Relaxed structures: Bi2Te2Se

In Bi2Te2Se, a fraction x of the Se atoms was replaced by S. Every composition used one cell of 10 atoms with 2 of these sites, and the atoms and the lattice relaxed.

Bi2Te2Se (C2/m), relaxed in rVV10 (our DFT code):
{"group": "C2/m", "cell": {"a": 7.61, "b": 4.394, "c": 10.495, "beta": 103.99}, "sites": [["Bi", "4i", 0.1052, 0.5, 0.8159], ["Se", "2a", 0, 0, 0], ["Te", "4i", 0.2138, 0, 0.6408]]}

Bi2Te2Se (C2/m), relaxed in optB86b-vdW (VASP):
{"group": "C2/m", "cell": {"a": 7.484, "b": 4.32, "c": 10.415, "beta": 103.87}, "sites": [["Bi", "4i", 0.1058, 0.5, 0.8177], ["Se", "2a", 0, 0, 0], ["Te", "4i", 0.2139, 0, 0.6414]]}

Bi2Te2Se (C2/m), relaxed in SCAN+rVV10 (VASP):
{"group": "C2/m", "cell": {"a": 7.447, "b": 4.301, "c": 10.479, "beta": 103.69}, "sites": [["Bi", "4i", 0.1065, 0.5, 0.8188], ["Se", "2a", 0, 0, 0], ["Te", "4i", 0.2156, 0, 0.6459]]}

Bi2Te2Se (C2/m), relaxed in r2SCAN+D4 (VASP):
{"group": "C2/m", "cell": {"a": 7.461, "b": 4.306, "c": 10.65, "beta": 103.52}, "sites": [["Bi", "4i", 0.107, 0.5, 0.8218], ["Se", "2a", 0, 0, 0], ["Te", "4i", 0.2174, 0, 0.6521]]}

Bi2Te2Se (C2/m), relaxed in HSE06+D3(BJ) (our DFT code):
{"group": "C2/m", "cell": {"a": 7.339, "b": 4.237, "c": 10.132, "beta": 103.95}, "sites": [["Bi", "4i", 0.1052, 0.5, 0.8153], ["Se", "2a", 0, 0, 0], ["Te", "4i", 0.2127, 0, 0.6375]]}

Bi2Te2Se (C2/m), relaxed in LDA (CP2K):
{"group": "C2/m", "cell": {"a": 7.411, "b": 4.278, "c": 10.153, "beta": 104.11}, "sites": [["Bi", "4i", 0.1054, 0.5, 0.8167], ["Se", "2a", 0, 0, 0], ["Te", "4i", 0.2128, 0, 0.6384]]}

Bi4Te4SeS (P2/m), relaxed in rVV10 (our DFT code):
{"group": "P2/m", "cell": {"a": 7.561, "b": 4.365, "c": 10.438, "beta": 103.95}, "sites": [["Bi", "2m", 0.39, 0, 0.1821], ["Bi", "2n", 0.1031, 0.5, 0.8237], ["S", "1a", 0, 0, 0], ["Se", "1e", 0.5, 0.5, 0], ["Te", "2m", 0.2141, 0, 0.6475], ["Te", "2n", 0.2849, 0.5, 0.3602]]}

Bi4Te4SeS (P2/m), relaxed in optB86b-vdW (VASP):
{"group": "P2/m", "cell": {"a": 7.438, "b": 4.294, "c": 10.359, "beta": 103.83}, "sites": [["Bi", "2m", 0.3892, 0, 0.1803], ["Bi", "2n", 0.1033, 0.5, 0.8255], ["S", "1a", 0, 0, 0], ["Se", "1e", 0.5, 0.5, 0], ["Te", "2m", 0.2143, 0, 0.6484], ["Te", "2n", 0.2848, 0.5, 0.3597]]}

Bi4Te4SeS (P2/m), relaxed in SCAN+rVV10 (VASP):
{"group": "P2/m", "cell": {"a": 7.404, "b": 4.276, "c": 10.428, "beta": 103.67}, "sites": [["Bi", "2m", 0.3887, 0, 0.1787], ["Bi", "2n", 0.1038, 0.5, 0.8253], ["S", "1a", 0, 0, 0], ["Se", "1e", 0.5, 0.5, 0], ["Te", "2m", 0.2163, 0, 0.6523], ["Te", "2n", 0.2839, 0.5, 0.3551]]}

Bi4Te4SeS (P2/m), relaxed in r2SCAN+D4 (VASP):
{"group": "P2/m", "cell": {"a": 7.418, "b": 4.282, "c": 10.588, "beta": 103.49}, "sites": [["Bi", "2m", 0.3884, 0, 0.1765], ["Bi", "2n", 0.1048, 0.5, 0.8291], ["S", "1a", 0, 0, 0], ["Se", "1e", 0.5, 0.5, 0], ["Te", "2m", 0.2177, 0, 0.6584], ["Te", "2n", 0.2815, 0.5, 0.3491]]}

Bi4Te4SeS (P2/m), relaxed in HSE06+D3(BJ) (our DFT code):
{"group": "P2/m", "cell": {"a": 7.297, "b": 4.213, "c": 10.071, "beta": 103.94}, "sites": [["Bi", "2m", 0.3901, 0, 0.1832], ["Bi", "2n", 0.1028, 0.5, 0.823], ["S", "1a", 0, 0, 0], ["Se", "1e", 0.5, 0.5, 0], ["Te", "2m", 0.2129, 0, 0.6442], ["Te", "2n", 0.2862, 0.5, 0.3641]]}

Bi4Te4SeS (P2/m), relaxed in LDA (CP2K):
{"group": "P2/m", "cell": {"a": 7.364, "b": 4.252, "c": 10.107, "beta": 104.06}, "sites": [["Bi", "2m", 0.3899, 0, 0.1811], ["Bi", "2n", 0.1033, 0.5, 0.8242], ["S", "1a", 0, 0, 0], ["Se", "1e", 0.5, 0.5, 0], ["Te", "2m", 0.2133, 0, 0.6452], ["Te", "2n", 0.286, 0.5, 0.3623]]}

Bi2Te2S (C2/m), relaxed in rVV10 (our DFT code):
{"group": "C2/m", "cell": {"a": 7.513, "b": 4.337, "c": 10.379, "beta": 103.98}, "sites": [["Bi", "4i", 0.1083, 0.5, 0.8256], ["S", "2a", 0, 0, 0], ["Te", "4i", 0.2154, 0, 0.6465]]}

Bi2Te2S (C2/m), relaxed in optB86b-vdW (VASP):
{"group": "C2/m", "cell": {"a": 7.394, "b": 4.268, "c": 10.3, "beta": 103.87}, "sites": [["Bi", "4i", 0.1089, 0.5, 0.8275], ["S", "2a", 0, 0, 0], ["Te", "4i", 0.2157, 0, 0.6473]]}

Bi2Te2S (C2/m), relaxed in r2SCAN+D4 (VASP):
{"group": "C2/m", "cell": {"a": 7.378, "b": 4.258, "c": 10.515, "beta": 103.55}, "sites": [["Bi", "4i", 0.1099, 0.5, 0.8308], ["S", "2a", 0, 0, 0], ["Te", "4i", 0.2188, 0, 0.6571]]}

Bi2Te2S (C2/m), relaxed in LDA (CP2K):
{"group": "C2/m", "cell": {"a": 7.323, "b": 4.226, "c": 10.058, "beta": 104.1}, "sites": [["Bi", "4i", 0.1084, 0.5, 0.8263], ["S", "2a", 0, 0, 0], ["Te", "4i", 0.2145, 0, 0.6444]]}
